Computed properties of La2Cu2Cd (Immm)

La2Cu2Cd was derived from La2Cu2Zn (Immm) by replacing Zn by Cd.

We optimised the atoms and lattice with plane-wave r2SCAN in VASP, keeping the symmetry. For comparison we relaxed it with PBEsol (VASP).

Computing times, on virtual CPUs of a shared Intel Xeon server
Method | k-points | One run
r2SCAN (VASP) | 11×11×11 | 6.4 min on 16 CPUs
PBEsol (VASP) | 11×11×11 | 3 min on 6 CPUs
One run is the wall time to compute the 5-atom cell from scratch, at fixed geometry with those k-points, plus any analysis of its bands, orbitals and charges, which differs between methods.

The cell's proportions changed by 24% as it relaxed. The density of states is a broadened average over interpolated bands, and can be 20% or more from the value at the Fermi level itself.

{"space_group": "Immm (No. 71)", "abc_angstrom": [4.626, 6.091, 8.392], "angles": [90, 90, 90], "sites": [["Cu", "4g", 0, 0.296, 0], ["Cd", "2b", 0.5, 0, 0], ["La", "4i", 0, 0, 0.2924]]}

Method | Formation energy (eV/atom) | Volume per atom (Å³) | Density of states at E_F (states/eV per atom)
r2SCAN | −0.243 | 23.65 | 0.71
PBEsol | −0.210 | 22.57 | 0.78

It has no band gap in r2SCAN. BEEF-vdW in the program VASP has no result, as it relaxes the parent to another structure. OptPBE-vdW in the program VASP has no result, as it relaxes the parent to another structure.